Relaxed structures: B4N3P

A uniaxial stress strained B4N3P along [010]. Positive strain is tensile. Indices refer to the conventional cell of the ordered crystal (Pmm2). The atoms and the rest of the lattice relaxed, so that the only stress is the imposed one.

B4N3P (Pmm2), relaxed in PBEsol (VASP):
{"group": "Pmm2", "cell": {"a": 2.714, "b": 5.508, "c": 3.846}, "sites": [["B", "1c", 0.5, 0, 0.4845], ["B", "1d", 0.5, 0.5, 0.5675], ["B", "2g", 0, 0.2167, 0.9786], ["N", "1a", 0, 0, 0.2425], ["N", "2h", 0.5, 0.2287, 0.7481], ["P", "1b", 0, 0.5, 0.2521]]}

B4N3P (Pmm2), +1.2% uniaxial strain along [010], relaxed in PBEsol (VASP):
{"group": "Pmm2", "cell": {"a": 2.712, "b": 5.575, "c": 3.834}, "sites": [["B", "1c", 0.5, 0, 0.4842], ["B", "1d", 0.5, 0.5, 0.5682], ["B", "2g", 0, 0.2165, 0.979], ["N", "1a", 0, 0, 0.2421], ["N", "2h", 0.5, 0.2282, 0.7481], ["P", "1b", 0, 0.5, 0.2514]]}

B4N3P (Pmm2), +2.4% uniaxial strain along [010], relaxed in PBEsol (VASP):
{"group": "Pmm2", "cell": {"a": 2.71, "b": 5.641, "c": 3.821}, "sites": [["B", "1c", 0.5, 0, 0.4839], ["B", "1d", 0.5, 0.5, 0.569], ["B", "2g", 0, 0.2161, 0.9793], ["N", "1a", 0, 0, 0.2417], ["N", "2h", 0.5, 0.2276, 0.7481], ["P", "1b", 0, 0.5, 0.2506]]}

B4N3P (Pmm2), +3.6% uniaxial strain along [010], relaxed in PBEsol (VASP):
{"group": "Pmm2", "cell": {"a": 2.708, "b": 5.707, "c": 3.808}, "sites": [["B", "1c", 0.5, 0, 0.4836], ["B", "1d", 0.5, 0.5, 0.5699], ["B", "2g", 0, 0.2157, 0.9797], ["N", "1a", 0, 0, 0.2414], ["N", "2h", 0.5, 0.2269, 0.7481], ["P", "1b", 0, 0.5, 0.2496]]}

B4N3P (Pmm2), +3.6% uniaxial strain along [010], other dimensions held, relaxed in PBEsol (VASP):
{"group": "Pmm2", "cell": {"a": 2.714, "b": 5.707, "c": 3.847}, "sites": [["B", "1c", 0.5, 0, 0.4838], ["B", "1d", 0.5, 0.5, 0.5686], ["B", "2g", 0, 0.216, 0.9797], ["N", "1a", 0, 0, 0.2413], ["N", "2h", 0.5, 0.2271, 0.7484], ["P", "1b", 0, 0.5, 0.2502]]}
